Relaxed structures: TaNb2VN4

In TaNb2VN4, every V atom was replaced by Ti or Zr. Each began in the structure of TaNb2VN4, and the atoms and the lattice relaxed within its symmetry.

TaNb2VN4 (R3m), unstable to distortion according to a learned potential, relaxed in revPBE (SIESTA):
{"group": "R3m", "cell": {"a": 3.1, "c": 30.233}, "sites": [["N", "3a", 0, 0, 0.2548], ["N", "3a", 0, 0, 0.502], ["N", "3a", 0, 0, 0.7469], ["N", "3a", 0, 0, 0.9978], ["Nb", "3a", 0, 0, 0.1245], ["Nb", "3a", 0, 0, 0.8784], ["Ta", "3a", 0, 0, 0.3726], ["V", "3a", 0, 0, 0.6231]]}

TaNb2TiN4 (R3m), unstable to distortion according to a learned potential, relaxed in revPBE (SIESTA):
{"group": "R3m", "cell": {"a": 3.104, "c": 30.69}, "sites": [["N", "3a", 0, 0, 0.0013], ["N", "3a", 0, 0, 0.2522], ["N", "3a", 0, 0, 0.4995], ["N", "3a", 0, 0, 0.747], ["Nb", "3a", 0, 0, 0.1229], ["Nb", "3a", 0, 0, 0.8753], ["Ta", "3a", 0, 0, 0.6261], ["Ti", "3a", 0, 0, 0.3757]]}

TaNb2ZrN4 (R3m), unstable to distortion according to a learned potential, relaxed in revPBE (SIESTA):
{"group": "R3m", "cell": {"a": 3.17, "c": 31.055}, "sites": [["N", "3a", 0, 0, 0.0035], ["N", "3a", 0, 0, 0.2479], ["N", "3a", 0, 0, 0.4986], ["N", "3a", 0, 0, 0.7496], ["Nb", "3a", 0, 0, 0.1249], ["Nb", "3a", 0, 0, 0.8738], ["Ta", "3a", 0, 0, 0.3769], ["Zr", "3a", 0, 0, 0.6248]]}

TaNb2TiN4 (R3m), held on the lattice of TaNb2VN4, relaxed in PBE (VASP):
{"group": "R3m", "cell": {"a": 3.085, "c": 30.065}, "sites": [["N", "3a", 0, 0, 0.2528], ["N", "3a", 0, 0, 0.5006], ["N", "3a", 0, 0, 0.7483], ["N", "3a", 0, 0, 0.9983], ["Nb", "3a", 0, 0, 0.125], ["Nb", "3a", 0, 0, 0.8769], ["Ta", "3a", 0, 0, 0.3737], ["Ti", "3a", 0, 0, 0.6244]]}

TaNb2TiN4 (R3m), held on the lattice of TaNb2VN4, relaxed in revPBE (SIESTA):
{"group": "R3m", "cell": {"a": 3.099, "c": 30.232}, "sites": [["N", "3a", 0, 0, 0.2529], ["N", "3a", 0, 0, 0.5005], ["N", "3a", 0, 0, 0.748], ["N", "3a", 0, 0, 0.9986], ["Nb", "3a", 0, 0, 0.1248], ["Nb", "3a", 0, 0, 0.877], ["Ta", "3a", 0, 0, 0.3739], ["Ti", "3a", 0, 0, 0.6244]]}
